Monoclinic ZrTaNb4N6 from first principles

ZrTaNb4N6 was derived from TaNb2N3 (Amm2; itself made from NbN by substitution) by replacing 50% of the Ta by Zr in an ordered pattern.

We optimised the atoms and lattice with plane-wave r2SCAN in VASP, keeping the symmetry. For comparison we relaxed it with PBEsol (VASP) and the machine-learned potential PET-MAD-S 1.6.

Computing times, on virtual CPUs of a shared Intel Xeon server
Method | k-points | One run
r2SCAN (VASP) | 8×8×4 | 3.5 min on 4 CPUs
PBEsol (VASP) | 8×8×4 | 3.6 min on 2 CPUs
SCAN (VASP) | 8×8×4 | 7.8 min on 2 CPUs
PET-MAD-S 1.6 | n/a | under 1 s on 1 CPU
One run is the wall time to compute the 12-atom cell from scratch, at fixed geometry with those k-points, plus any analysis of its bands, orbitals and charges, which differs between methods.

The density of states is a broadened average over interpolated bands, and can be 20% or more from the value at the Fermi level itself.

The crystal is monoclinic (Cm). Its primitive cell in POSCAR format:
ZrTaNb4N6
1.0
2.8844 -2.981 -0.0009
-2.8844 -2.981 -0.0009
0 1.4881 -7.7279
N Nb Zr Ta
6 4 1 1
Direct
0.9521 0.938 0.7801
0.438 0.4521 0.7801
0.1106 0.1104 0.442
0.6104 0.6106 0.442
0.7772 0.7785 0.1109
0.2785 0.2772 0.1109
0.9748 0.4748 0.8913
0.4707 0.9707 0.8913
0.8054 0.3054 0.2205
0.3048 0.8048 0.2205
0.6387 0.1387 0.5546
0.1387 0.6387 0.5559

Method | Formation energy (eV/atom) | Volume per atom (Å³) | Bulk modulus (GPa) | Density of states within 0.4 eV of E_F (states/eV per atom)
r2SCAN | −1.389 | 11.08 | n/a | 0.31
PBEsol | −1.391 | 10.85 | n/a | 0.31
PET-MAD-S 1.6 | −1.422 | 11.15 | 252 | n/a

It has no band gap in r2SCAN.

At 0 K, PET-MAD-S 1.6 finds no imaginary vibration in a supercell of 48 atoms. Its r2SCAN energy of mixing from TaNb2N3 and ZrNb2N3 in the Amm2 structure is +9 meV/atom.